Relaxed structures: RuNiAl3

In RuNiAl3, every Al atom was replaced by Si, Co or Cu. Each began in the structure of RuNiAl3, and the atoms and the lattice relaxed within its symmetry.

RuNiAl3 (I4mm), relaxed in PBE (VASP):
{"group": "I4mm", "cell": {"a": 3.086, "c": 14.052}, "sites": [["Al", "2a", 0, 0, 0.1941], ["Al", "2a", 0, 0, 0.8087], ["Al", "2a", 0, 0, 0.9998], ["Ni", "2a", 0, 0, 0.3944], ["Ru", "2a", 0, 0, 0.6031]]}

RuNiCo3 (I4mm), held on the lattice of RuNiAl3, spin-polarized, relaxed in PBE (VASP):
{"group": "I4mm", "cell": {"a": 3.086, "c": 14.052}, "sites": [["Co", "2a", 0, 0, 0.209], ["Co", "2a", 0, 0, 0.8048], ["Co", "2a", 0, 0, 0.9926], ["Ni", "2a", 0, 0, 0.396], ["Ru", "2a", 0, 0, 0.5976]]}
